Computed properties of AgCoF4 (Cmmm)

The starting structure is a calculated one from the Open Quantum Materials Database.

Our DFT code relaxed the cell in HSE06, with our DFT code's soft PAW datasets, plane waves to 420 eV, Gaussian smearing of 0.02 eV. That geometry also served for local-orbital PBEsol+U (SIESTA; U = 3.5 eV on Co 3d). A copy was also relaxed with r2SCAN (our DFT code) and the machine-learned potential MACE-MPA-0.

Computing times, on virtual CPUs of a shared Intel Xeon server
Method | k-points | One run
HSE06 (our DFT code) | 5×5×8 | 77 s on 4 CPUs
r2SCAN (our DFT code) | 5×5×8 | 76 s on 1 CPU
PBEsol+U (SIESTA) | 5×5×8 | not given
r2SCAN+rVV10 (our DFT code) | 5×5×8 | 46 s on 1 CPU
MACE-MPA-0 | n/a | under 1 s on 1 CPU
PBEsol+DMFT (w2dynamics) | 12×6×6 | not given
One run is the wall time to compute the 6-atom cell from scratch, at fixed geometry with those k-points, plus any analysis of its bands, orbitals and charges, which differs between methods. DMFT's k-points and times are for primitive cells, which can have fewer atoms, and one run covers its bands and all the iterations of its loop.

Bulk AgCoF4 was computed with parallel spins. At its relaxed geometry under PBEsol, the lower of two antiparallel starts ends about 15 meV per magnetic atom lower, so the moment, gap and stability given are not the ground state's.

data_AgCoF4
_symmetry_space_group_name_H-M 'Cmmm'
_symmetry_Int_Tables_number 65
_cell_length_a 7.429
_cell_length_b 7.509
_cell_length_c 3.102
_cell_angle_alpha 90
_cell_angle_beta 90
_cell_angle_gamma 90
loop_
_atom_site_label
_atom_site_fract_x
_atom_site_fract_y
_atom_site_fract_z
F1 0.2559 0 0.5
F2 0 0.3324 0
Co1 0 0.5 0.5
Ag1 0 0 0

Co has 6 F at 1.81 to 2.00 Å.

Band gap (eV): HSE06 gives 2.62, r2SCAN gives 0.40, PBEsol+U gives 0.81
Formation energy (eV/atom): HSE06 gives −1.913, r2SCAN gives −1.856
Spin moment per atom (μB): HSE06 gives 0.67, r2SCAN gives 0.67, PBEsol+U gives 0.67
Volume per atom (Å³): HSE06 gives 14.42, r2SCAN gives 13.73, MACE-MPA-0 gives 14.65
Highest TO phonon at Γ (cm⁻¹): MACE-MPA-0 gives 436

Dynamical mean-field theory (PBEsol+DMFT in w2dynamics; U = 8.1 eV and J = 0.88 eV on Co d; a static U of 12 eV on F p) describes the paramagnet at 600 K. Such results depend on U and J, and some true Mott insulators stay metals. The paramagnet is a metal whose carriers scatter off the localised d electrons of Co, so no mass enhancement is given. It has unscreened d moments of up to 2.8 μB.

At 0 K, PBEsol in our DFT code finds a vibration that is very soft or unstable.